Relaxed structures: C6H10Cl4N4Ni

In C6H10Cl4N4Ni, every Ni atom was replaced by Pd or Sn. Each began in the structure of C6H10Cl4N4Ni, and the atoms and the lattice relaxed within its symmetry.

C6H10Cl4N4Ni (P-1), relaxed in HSE06+D3 (VASP) (doubtful: two programs disagree under rVV10):
{"group": "P-1", "cell": {"a": 6.974, "b": 7.105, "c": 7.109, "alpha": 72.61, "beta": 67.34, "gamma": 80.6}, "sites": [["C", "2i", 0.1973, 0.7635, 0.6943], ["C", "2i", 0.2005, 0.9269, 0.7617], ["C", "2i", 0.2408, 0.0848, 0.5836], ["Cl", "2i", 0.1989, 0.5508, 0.2375], ["Cl", "2i", 0.3715, 0.2647, 0.9507], ["H", "2i", 0.1695, 0.6112, 0.7798], ["H", "2i", 0.1795, 0.9286, 0.9191], ["H", "2i", 0.2419, 0.7411, 0.3868], ["H", "2i", 0.2553, 0.2392, 0.5616], ["H", "2i", 0.2962, 0.0921, 0.2634], ["N", "2i", 0.2355, 0.8231, 0.4878], ["N", "2i", 0.2606, 0.0171, 0.4207], ["Ni", "1e", 0.5, 0.5, 0]]}

C6H10Cl4N4Pd (P-1), relaxed in HSE06+D3 (VASP):
{"group": "P-1", "cell": {"a": 7.11, "b": 7.14, "c": 7.229, "alpha": 71.78, "beta": 66.78, "gamma": 80.8}, "sites": [["C", "2i", 0.1919, 0.7677, 0.6888], ["C", "2i", 0.1997, 0.9331, 0.7473], ["C", "2i", 0.2443, 0.0876, 0.5656], ["Cl", "2i", 0.1833, 0.566, 0.2327], ["Cl", "2i", 0.3605, 0.263, 0.9423], ["H", "2i", 0.1598, 0.6168, 0.7793], ["H", "2i", 0.1779, 0.9384, 0.9014], ["H", "2i", 0.2333, 0.7403, 0.3883], ["H", "2i", 0.2627, 0.2422, 0.5372], ["H", "2i", 0.2968, 0.0883, 0.2524], ["N", "2i", 0.2313, 0.8231, 0.4839], ["N", "2i", 0.262, 0.0162, 0.4094], ["Pd", "1e", 0.5, 0.5, 0]]}

C6H10Cl4N4Pd (P-1), held on the lattice of C6H10Cl4N4Ni, relaxed in HSE06+D3 (VASP) (doubtful: two programs disagree under rVV10):
{"group": "P-1", "cell": {"a": 6.953, "b": 7.11, "c": 7.111, "alpha": 72.55, "beta": 67.71, "gamma": 80.44}, "sites": [["C", "2i", 0.1911, 0.7696, 0.6935], ["C", "2i", 0.1985, 0.9358, 0.7542], ["C", "2i", 0.2439, 0.0887, 0.572], ["Cl", "2i", 0.1789, 0.563, 0.2356], ["Cl", "2i", 0.3634, 0.2577, 0.9423], ["H", "2i", 0.1581, 0.6196, 0.7835], ["H", "2i", 0.1763, 0.9424, 0.91], ["H", "2i", 0.2328, 0.7394, 0.3898], ["H", "2i", 0.2625, 0.2431, 0.5448], ["H", "2i", 0.2983, 0.0862, 0.2553], ["N", "2i", 0.2316, 0.8231, 0.4869], ["N", "2i", 0.2624, 0.0157, 0.4133], ["Pd", "1e", 0.5, 0.5, 0]]}

C6H10Cl4N4Pd (P-1), held on the lattice of C6H10Cl4N4Ni, relaxed in rVV10 (our DFT code) (doubtful: two programs disagree under rVV10):
{"group": "P-1", "cell": {"a": 6.825, "b": 7.072, "c": 7.078, "alpha": 72.44, "beta": 67.57, "gamma": 80.21}, "sites": [["C", "2i", 0.1917, 0.769, 0.7011], ["C", "2i", 0.2002, 0.9388, 0.759], ["C", "2i", 0.2448, 0.093, 0.5737], ["Cl", "2i", 0.1633, 0.5639, 0.2385], ["Cl", "2i", 0.3617, 0.2547, 0.9339], ["H", "2i", 0.158, 0.6177, 0.7938], ["H", "2i", 0.1789, 0.9471, 0.9156], ["H", "2i", 0.2293, 0.7356, 0.3944], ["H", "2i", 0.2638, 0.2495, 0.5442], ["H", "2i", 0.2992, 0.0868, 0.2526], ["N", "2i", 0.2315, 0.8207, 0.4914], ["N", "2i", 0.2622, 0.0176, 0.4137], ["Pd", "1e", 0.5, 0.5, 0]]}

C6H10Cl4N4Pd (P-1), held on the lattice of C6H10Cl4N4Ni, relaxed in r2SCAN+D3(BJ) (our DFT code) (doubtful: two programs disagree under rVV10):
{"group": "P-1", "cell": {"a": 6.788, "b": 7.024, "c": 7.061, "alpha": 72.69, "beta": 80.15, "gamma": 68.14}, "sites": [["C", "2i", 0.1933, 0.6987, 0.769], ["C", "2i", 0.2011, 0.7591, 0.9372], ["C", "2i", 0.2448, 0.5752, 0.0909], ["Cl", "2i", 0.169, 0.2376, 0.5604], ["Cl", "2i", 0.366, 0.9358, 0.2547], ["H", "2i", 0.1606, 0.7894, 0.6183], ["H", "2i", 0.1804, 0.9159, 0.9445], ["H", "2i", 0.2315, 0.3918, 0.7375], ["H", "2i", 0.2635, 0.5471, 0.2463], ["H", "2i", 0.2987, 0.2549, 0.0859], ["N", "2i", 0.2321, 0.4898, 0.8217], ["N", "2i", 0.2618, 0.4149, 0.0166], ["Pd", "1f", 0.5, 0, 0.5]]}
